Relaxed structures: Nb2Ir2GaBi

In Nb2Ir2GaBi, one Ir atom in 8 was replaced by Fe, Pd or Os. All runs used one cell of 24 atoms, in which the atoms and the lattice relaxed.

Fe substituting for Ir in Nb2Ir2GaBi (Fdd2), 1 in 8, spin-polarized, relaxed in r2SCAN:
24
Lattice="3.0719 3.0746 -6.1247 3.0868 3.0736 6.1316 6.1578 -6.1474 0.008" pbc="T T T"
Ir 7.794 -1.535 -4.58
Ir 4.524 1.54 -4.591
Nb 9.232 -3.068 -3.124
Nb 6.155 0.014 -2.988
Ga 9.286 -0.041 -3.014
Bi 6.095 3.133 -2.992
Ir 4.616 -1.436 -1.53
Fe 10.777 -1.434 -1.513
Ir 1.534 1.451 -1.516
Ir 7.7 1.45 -1.535
Nb 3.08 0.012 -0.061
Nb 9.265 -0.017 -0.104
Bi 3.139 3.132 -0.052
Bi 3.089 -3.075 -0.001
Ga 6.158 -0.003 0
Ga 6.114 6.104 -0.036
Nb 6.172 -3.083 0.087
Nb 6.16 3.07 0.086
Ir 7.611 -1.544 1.527
Ir 4.697 1.532 1.546
Nb 6.151 -0.014 2.984
Bi 9.234 -0.003 3.069
Ga 6.153 3.071 3.08
Nb 9.209 -3.095 3.185

Fe substituting for Ir in Nb2Ir2GaBi (Fdd2), 1 in 8, spin-polarized, relaxed in PBEsol:
24
Lattice="3.0386 3.0595 -6.0711 3.0818 3.0568 6.0914 6.1141 -6.11 0.0231" pbc="T T T"
Ir 7.736 -1.519 -4.536
Ir 4.485 1.546 -4.535
Nb 9.176 -3.015 -3.051
Nb 6.114 0.014 -2.959
Ga 9.219 -0.048 -2.974
Bi 6.051 3.114 -2.948
Ir 4.582 -1.426 -1.505
Fe 10.699 -1.426 -1.476
Ir 1.518 1.441 -1.491
Ir 7.648 1.444 -1.515
Nb 9.24 -0.029 -0.101
Nb 3.055 0.013 -0.037
Ga 6.126 0.009 0.016
Bi 9.175 3.049 0.029
Bi 3.123 3.108 -0.042
Ga 6.071 6.053 -0.019
Nb 6.129 -3.055 0.082
Nb 6.106 3.09 0.081
Ir 7.558 -1.537 1.531
Ir 4.668 1.53 1.545
Nb 6.116 -0.003 2.986
Bi 9.186 -0.012 3.053
Ga 6.115 3.057 3.067
Nb 9.115 -3.086 3.198

Pd substituting for Ir in Nb2Ir2GaBi (Fdd2), 1 in 8, relaxed in r2SCAN:
24
Lattice="3.0968 3.0909 -6.1553 3.0841 3.0914 6.1492 6.1815 -6.1829 -0.0066" pbc="T T T"
Ir 7.82 -1.562 -4.63
Ir 4.539 1.536 -4.624
Nb 3.071 3.061 -3.193
Bi 6.174 -3.08 -3.072
Ga 3.102 -0.011 -3.069
Bi 6.164 3.103 -3.068
Nb 6.183 0.003 -2.996
Pd 10.817 -1.444 -1.555
Ir 1.548 1.451 -1.555
Ir 4.639 -1.447 -1.539
Ir 7.729 1.449 -1.531
Nb 3.095 0.004 -0.083
Nb 9.24 0.023 -0.07
Bi 3.103 -3.08 -0.003
Ga 0.01 0.008 -0.01
Ga 6.173 -0.013 0
Bi 3.108 3.106 -0.027
Nb 6.19 -3.098 0.083
Nb 6.2 3.058 0.102
Ir 7.644 -1.55 1.532
Ir 4.726 1.545 1.54
Nb 6.172 -0.01 2.988
Ga 6.168 -3.086 3.062
Nb 3.119 3.115 3.133

Pd substituting for Ir in Nb2Ir2GaBi (Fdd2), 1 in 8, relaxed in PBEsol:
24
Lattice="3.0807 3.0742 -6.1208 3.0672 3.0745 6.1142 6.1471 -6.1479 -0.0069" pbc="T T T"
Ir 7.778 -1.551 -4.604
Ir 4.515 1.529 -4.598
Nb 3.057 3.046 -3.166
Bi 6.14 -3.062 -3.056
Ga 3.085 -0.01 -3.053
Bi 6.132 3.087 -3.051
Nb 6.149 0.004 -2.986
Ir 4.613 -1.437 -1.531
Pd 10.759 -1.434 -1.547
Ir 1.539 1.443 -1.546
Ir 7.688 1.442 -1.523
Nb 3.077 0.003 -0.076
Nb 9.192 0.022 -0.065
Bi 3.085 -3.062 -0.003
Ga 0.008 0.006 -0.011
Ga 6.14 -0.011 0
Bi 3.091 3.089 -0.029
Nb 6.155 -3.08 0.075
Nb 6.165 3.044 0.093
Ir 7.602 -1.541 1.522
Ir 4.701 1.537 1.53
Ga 6.135 -3.069 3.045
Nb 6.138 -0.009 2.978
Nb 3.1 3.096 3.108

Os substituting for Ir in Nb2Ir2GaBi (Fdd2), 1 in 8, relaxed in r2SCAN:
24
Lattice="3.0873 3.0929 -6.1428 3.0978 3.0901 6.1467 6.1823 -6.1803 0.0067" pbc="T T T"
Ir 7.821 -1.528 -4.594
Ir 4.551 1.55 -4.602
Nb 9.28 -3.076 -3.129
Nb 6.183 0.004 -2.997
Ga 9.29 -0.008 -3.049
Os 10.823 -1.456 -1.516
Ir 4.638 -1.449 -1.536
Ir 1.549 1.454 -1.52
Ir 7.726 1.456 -1.541
Nb 3.093 0 -0.074
Nb 9.281 -0.004 -0.073
Ga 6.184 0.002 -0.004
Ga 12.355 -0.006 0.005
Bi 3.094 3.093 0.007
Bi 9.273 3.087 -0.001
Nb 6.183 -3.088 0.084
Nb 6.177 3.105 0.072
Ir 7.624 -1.54 1.539
Ir 4.737 1.54 1.535
Nb 6.184 0.003 2.993
Bi 3.092 0.006 3.078
Bi 9.282 -0.008 3.077
Ga 6.179 3.092 3.072
Nb 9.265 -3.098 3.168

Os substituting for Ir in Nb2Ir2GaBi (Fdd2), 1 in 8, relaxed in PBEsol:
24
Lattice="3.0709 3.0762 -6.1084 3.0803 3.0739 6.112 6.1482 -6.147 0.0059" pbc="T T T"
Ir 7.779 -1.521 -4.57
Ir 4.525 1.541 -4.576
Nb 9.229 -3.061 -3.105
Nb 6.149 0.004 -2.987
Ga 9.238 -0.006 -3.034
Ir 4.612 -1.442 -1.528
Os 10.763 -1.448 -1.509
Ir 1.54 1.445 -1.514
Ir 7.683 1.448 -1.532
Nb 3.076 0 -0.068
Nb 9.23 -0.002 -0.066
Ga 6.15 0.003 -0.003
Ga 12.29 -0.005 0.006
Bi 3.076 3.076 0.008
Bi 9.222 3.071 0
Nb 6.149 -3.072 0.075
Nb 6.143 3.088 0.064
Ir 7.582 -1.533 1.531
Ir 4.711 1.533 1.527
Nb 6.15 0.004 2.983
Nb 9.215 -3.08 3.141
Bi 3.075 0.006 3.059
Bi 9.231 -0.008 3.058
Ga 6.146 3.076 3.054
